Relaxed structures: Sr3Al2SnGe

In Sr3Al2SnGe, every Al atom was replaced by Ga or In. Each began in the structure of Sr3Al2SnGe, and the atoms and the lattice relaxed within its symmetry.

Sr3Al2SnGe (Imm2), relaxed in vdW-DF3-opt2 (Quantum ESPRESSO):
{"group": "Imm2", "cell": {"a": 4.347, "b": 4.855, "c": 19.526}, "sites": [["Al", "2b", 0, 0.5, 0.7574], ["Al", "2b", 0, 0.5, 0.887], ["Ge", "2a", 0, 0, 0.4597], ["Sn", "2a", 0, 0, 0.1764], ["Sr", "2a", 0, 0, 0.0004], ["Sr", "2a", 0, 0, 0.6319], ["Sr", "2b", 0, 0.5, 0.3213]]}

Sr3Al2SnGe (Imm2), relaxed in r2SCAN+SOC (our DFT code):
{"group": "Imm2", "cell": {"a": 4.366, "b": 4.931, "c": 19.598}, "sites": [["Al", "2b", 0, 0.5, 0.7574], ["Al", "2b", 0, 0.5, 0.8868], ["Ge", "2a", 0, 0, 0.4586], ["Sn", "2a", 0, 0, 0.1775], ["Sr", "2a", 0, 0, 0.6327], ["Sr", "2a", 0, 0, 0], ["Sr", "2b", 0, 0.5, 0.3212]]}

Sr3Al2SnGe (Imm2), relaxed in HSE06 (our DFT code):
{"group": "Imm2", "cell": {"a": 4.363, "b": 4.931, "c": 19.63}, "sites": [["Al", "2b", 0, 0.5, 0.7575], ["Al", "2b", 0, 0.5, 0.8866], ["Ge", "2a", 0, 0, 0.4583], ["Sn", "2a", 0, 0, 0.1778], ["Sr", "2a", 0, 0, 0], ["Sr", "2a", 0, 0, 0.6328], ["Sr", "2b", 0, 0.5, 0.3211]]}

Sr3Al2SnGe (Imm2), relaxed in BLYP (SIESTA):
{"group": "Imm2", "cell": {"a": 4.455, "b": 5.024, "c": 19.929}, "sites": [["Al", "2b", 0, 0.5, 0.7575], ["Al", "2b", 0, 0.5, 0.8869], ["Ge", "2a", 0, 0, 0.4608], ["Sn", "2a", 0, 0, 0.1756], ["Sr", "2a", 0, 0, 0.6329], ["Sr", "2a", 0, 0, 0.9993], ["Sr", "2b", 0, 0.5, 0.3212]]}

Sr3Ga2SnGe (Imm2), relaxed in r2SCAN+SOC (our DFT code):
{"group": "Imm2", "cell": {"a": 4.341, "b": 4.868, "c": 19.353}, "sites": [["Ga", "2b", 0, 0.5, 0.7595], ["Ga", "2b", 0, 0.5, 0.8847], ["Ge", "2a", 0, 0, 0.4581], ["Sn", "2a", 0, 0, 0.1788], ["Sr", "2a", 0, 0, 0.6341], ["Sr", "2a", 0, 0, 0.998], ["Sr", "2b", 0, 0.5, 0.3211]]}

Sr3Ga2SnGe (Imm2), relaxed in HSE06 (our DFT code):
{"group": "Imm2", "cell": {"a": 4.347, "b": 4.884, "c": 19.429}, "sites": [["Ga", "2b", 0, 0.5, 0.7592], ["Ga", "2b", 0, 0.5, 0.8849], ["Ge", "2a", 0, 0, 0.458], ["Sn", "2a", 0, 0, 0.1788], ["Sr", "2a", 0, 0, 0.6338], ["Sr", "2a", 0, 0, 0.9984], ["Sr", "2b", 0, 0.5, 0.3211]]}

Sr3Ga2SnGe (Imm2), relaxed in BLYP (SIESTA):
{"group": "Imm2", "cell": {"a": 4.473, "b": 4.948, "c": 19.823}, "sites": [["Ga", "2b", 0, 0.5, 0.7591], ["Ga", "2b", 0, 0.5, 0.8853], ["Ge", "2a", 0, 0, 0.4614], ["Sn", "2a", 0, 0, 0.1758], ["Sr", "2a", 0, 0, 0.6341], ["Sr", "2a", 0, 0, 0.9975], ["Sr", "2b", 0, 0.5, 0.321]]}

Sr3In2SnGe (Imm2), relaxed in vdW-DF3-opt2 (Quantum ESPRESSO):
{"group": "Imm2", "cell": {"a": 4.481, "b": 4.863, "c": 20.32}, "sites": [["Ge", "2a", 0, 0, 0.4682], ["In", "2b", 0, 0.5, 0.7538], ["In", "2b", 0, 0.5, 0.8898], ["Sn", "2a", 0, 0, 0.1688], ["Sr", "2a", 0, 0, 0.0022], ["Sr", "2a", 0, 0, 0.6304], ["Sr", "2b", 0, 0.5, 0.321]]}

Sr3In2SnGe (Imm2), relaxed in r2SCAN+SOC (our DFT code):
{"group": "Imm2", "cell": {"a": 4.5, "b": 4.959, "c": 20.342}, "sites": [["Ge", "2a", 0, 0, 0.4665], ["In", "2b", 0, 0.5, 0.7541], ["In", "2b", 0, 0.5, 0.8895], ["Sn", "2a", 0, 0, 0.1703], ["Sr", "2a", 0, 0, 0.0016], ["Sr", "2a", 0, 0, 0.6313], ["Sr", "2b", 0, 0.5, 0.3208]]}

Sr3In2SnGe (Imm2), relaxed in HSE06 (our DFT code):
{"group": "Imm2", "cell": {"a": 4.5, "b": 4.969, "c": 20.412}, "sites": [["Ge", "2a", 0, 0, 0.4662], ["In", "2b", 0, 0.5, 0.754], ["In", "2b", 0, 0.5, 0.8896], ["Sn", "2a", 0, 0, 0.1706], ["Sr", "2a", 0, 0, 0.002], ["Sr", "2a", 0, 0, 0.631], ["Sr", "2b", 0, 0.5, 0.3207]]}

Sr3In2SnGe (Imm2), relaxed in BLYP (SIESTA):
{"group": "Imm2", "cell": {"a": 4.613, "b": 5.051, "c": 20.897}, "sites": [["Ge", "2a", 0, 0, 0.47], ["In", "2b", 0, 0.5, 0.7535], ["In", "2b", 0, 0.5, 0.8902], ["Sn", "2a", 0, 0, 0.167], ["Sr", "2a", 0, 0, 0.0011], ["Sr", "2a", 0, 0, 0.6315], ["Sr", "2b", 0, 0.5, 0.3208]]}

Sr3In2SnGe (Imm2), held on the lattice of Sr3Al2SnGe, relaxed in r2SCAN+SOC (our DFT code):
{"group": "Imm2", "cell": {"a": 4.366, "b": 4.93, "c": 19.599}, "sites": [["Ge", "2a", 0, 0, 0.4684], ["In", "2b", 0, 0.5, 0.7539], ["In", "2b", 0, 0.5, 0.8903], ["Sn", "2a", 0, 0, 0.1684], ["Sr", "2a", 0, 0, 0.0015], ["Sr", "2a", 0, 0, 0.6311], ["Sr", "2b", 0, 0.5, 0.3205]]}

Sr3In2SnGe (Imm2), held on the lattice of Sr3Al2SnGe, relaxed in HSE06 (our DFT code):
{"group": "Imm2", "cell": {"a": 4.363, "b": 4.931, "c": 19.63}, "sites": [["Ge", "2a", 0, 0, 0.4682], ["In", "2b", 0, 0.5, 0.7538], ["In", "2b", 0, 0.5, 0.8904], ["Sn", "2a", 0, 0, 0.1686], ["Sr", "2a", 0, 0, 0.0019], ["Sr", "2a", 0, 0, 0.6308], ["Sr", "2b", 0, 0.5, 0.3204]]}

Sr3In2SnGe (Imm2), held on the lattice of Sr3Al2SnGe, relaxed in BLYP (SIESTA):
{"group": "Imm2", "cell": {"a": 4.455, "b": 5.024, "c": 19.928}, "sites": [["Ge", "2a", 0, 0, 0.4717], ["In", "2b", 0, 0.5, 0.7534], ["In", "2b", 0, 0.5, 0.891], ["Sn", "2a", 0, 0, 0.1654], ["Sr", "2a", 0, 0, 0.0008], ["Sr", "2a", 0, 0, 0.6316], ["Sr", "2b", 0, 0.5, 0.3202]]}
